Computed properties of ReMo3S4Se4 (Pm)

This crystal was modelled from WMo3S4Se4 (Pm; itself made from MoSe2 by substitution) by replacing W by Re.

VASP relaxed the cell in PBE+D3(BJ), with PBE PAW potentials (S, Se, Mo_sv, Re), a 450 eV cutoff, Gaussian smearing of 0.1 eV.

Computing times, on virtual CPUs of a shared server
Method | k-points | One run
PBE+D3(BJ) (VASP) | 6×11×3 | 2.9 min on 6 CPUs
revTPSS (VASP) | 6×11×3 | 4.6 min on 8 CPUs
One run is the wall time to compute the 12-atom cell from scratch, at fixed geometry with those k-points, plus any analysis of its bands, orbitals and charges, which differs between methods.

The density of states is a broadened average over interpolated bands, and can be 20% or more from the value at the Fermi level itself. The formation energy's elemental references include the S8 molecule.

The crystal is monoclinic (Pm). Its primitive cell in extended XYZ format, in Å:
12
Lattice="5.5466 0 0.0113 0 3.1932 0 -0.1681 0 12.4411" pbc="T T T"
S 1.777 1.597 1.497
S 0.807 0 7.804
S 1.759 1.597 4.732
S 3.571 1.597 10.87
Se 0.806 0 11.059
Se 4.606 0 1.465
Se 3.58 1.597 7.615
Se 4.609 0 4.768
Mo 1.73 1.597 9.334
Mo 3.524 1.597 3.12
Mo 4.505 0 9.343
Re 0.996 0 3.107

Property | PBE+D3(BJ)
Formation energy (eV/atom) | −0.694
Volume per atom (Å³) | 18.36
Density of states within 0.4 eV of E_F (states/eV per atom) | 0.27

It has no band gap in PBE+D3(BJ), and the states at the Fermi level are mainly Mo d and Re d. The tight-binding model GFN1-xTB has no result, as it relaxes the crystal to another structure.